Relaxed structures: GeSnO4

One point defect at a time was put into GeSnO4: Ge-on-Sn antisite; Ge vacancy. The perfect cell has 24 atoms. Its lattice was held, and the atoms relaxed.

GeSnO4 (Cmmm), relaxed in LDA (CP2K):
{"group": "Cmmm", "cell": {"a": 6.35, "b": 6.469, "c": 3.03}, "sites": [["Ge", "2a", 0, 0, 0], ["O", "4g", 0.2071, 0.5, 0], ["O", "4j", 0, 0.183, 0.5], ["Sn", "2c", 0, 0.5, 0.5]]}

A neutral Ge-on-Sn antisite in GeSnO4 (Cmmm), 24-atom cell, relaxed in r2SCAN (VASP):
{"group": "Immm", "cell": {"a": 6.437, "b": 6.551, "c": 12.201}, "sites": [["Ge", "2c", 0, 0, 0.5], ["Ge", "4j", 0, 0.5, 0.1221], ["Ge", "4j", 0, 0.5, 0.3756], ["O", "4g", 0, 0.3155, 0], ["O", "4h", 0, 0.309, 0.5], ["O", "8l", 0, 0.318, 0.2472], ["O", "8m", 0.1984, 0, 0.3845], ["O", "8m", 0.2082, 0, 0.1265], ["Sn", "2a", 0, 0, 0], ["Sn", "4i", 0, 0, 0.2539]]}

A neutral Ge-on-Sn antisite in GeSnO4 (Cmmm), 24-atom cell, relaxed in LDA (CP2K):
{"group": "Immm", "cell": {"a": 6.35, "b": 6.469, "c": 12.122}, "sites": [["Ge", "2d", 0, 0.5, 0], ["Ge", "4i", 0, 0, 0.1243], ["Ge", "4i", 0, 0, 0.3778], ["O", "4g", 0, 0.1906, 0], ["O", "4h", 0, 0.1841, 0.5], ["O", "8l", 0, 0.1818, 0.2525], ["O", "8m", 0.1977, 0.5, 0.1158], ["O", "8m", 0.2068, 0.5, 0.3735], ["Sn", "2b", 0, 0.5, 0.5], ["Sn", "4j", 0, 0.5, 0.2461]]}

A neutral Ge vacancy in GeSnO4 (Cmmm), 24-atom cell, spin-polarized, relaxed in r2SCAN (VASP):
{"group": "Immm", "cell": {"a": 6.437, "b": 6.551, "c": 12.201}, "sites": [["Ge", "2d", 0, 0.5, 0], ["Ge", "4j", 0, 0.5, 0.2428], ["O", "4e", 0.2032, 0, 0], ["O", "4f", 0.2064, 0, 0.5], ["O", "8l", 0, 0.312, 0.3548], ["O", "8l", 0, 0.3175, 0.1218], ["O", "8m", 0.2069, 0, 0.2515], ["Sn", "4i", 0, 0, 0.125], ["Sn", "4i", 0, 0, 0.3763]]}
